Trigonal TlVO3 from first principles

This crystal was modelled from InVO3 (R-3; itself made from V2O3 by substitution) by replacing In by Tl.

Method
We optimised the atoms and lattice with plane-wave PBEsol in VASP, keeping the symmetry. We then ran rSCAN (VASP) on the result. For comparison we relaxed it with local-orbital PBEsol+U (SIESTA; U = 3 eV on V 3d) and the machine-learned potential PET-OMat-S.

Spin-orbit coupling is left out of the properties listed below, though the crystal holds Tl.

Properties
Property | Method and value
Band gap (eV) | PBEsol gives 1.30, PBEsol+U gives 1.51, rSCAN gives 1.75
Formation energy (eV/atom) | PBEsol gives −1.468
Volume per atom (Å³) | PBEsol gives 24.10, PBEsol+U gives 22.50, PET-OMat-S gives 24.96
Mean static permittivity | PBEsol gives 7.9
Bulk modulus (GPa) | PET-OMat-S gives 9
Mean electronic permittivity | PBEsol gives 4.21

In PBEsol the gap is direct; the valence edge is mainly V d; the conduction edge is mainly Tl s, V d and O p.

Stability
At 0 K, PBEsol finds no imaginary vibration at the zone centre.

Structure
data_TlVO3
_symmetry_space_group_name_H-M 'R-3'
_symmetry_Int_Tables_number 148
_cell_length_a 5.896
_cell_length_b 5.896
_cell_length_c 24.015
_cell_angle_alpha 90
_cell_angle_beta 90
_cell_angle_gamma 120
loop_
_atom_site_label
_atom_site_fract_x
_atom_site_fract_y
_atom_site_fract_z
O1 0.0576 0.3045 0.0693
V1 0 0 0.0548
Tl1 0 0 0.4432

V has 3 O at 1.69 Å.

Computing times, on virtual CPUs of a shared server
Method | k-points | One run
PBEsol (VASP) | 5×5×5 | not given
PBEsol+U (SIESTA) | 5×5×5 | 2.9 min on 2 CPUs
rSCAN (VASP) | 5×5×5 | not given
PET-OMat-S | n/a | under 1 s on 1 CPU
One run is the wall time to compute the 10-atom cell from scratch, at fixed geometry with those k-points, plus any analysis of its bands, orbitals and charges, which differs between methods.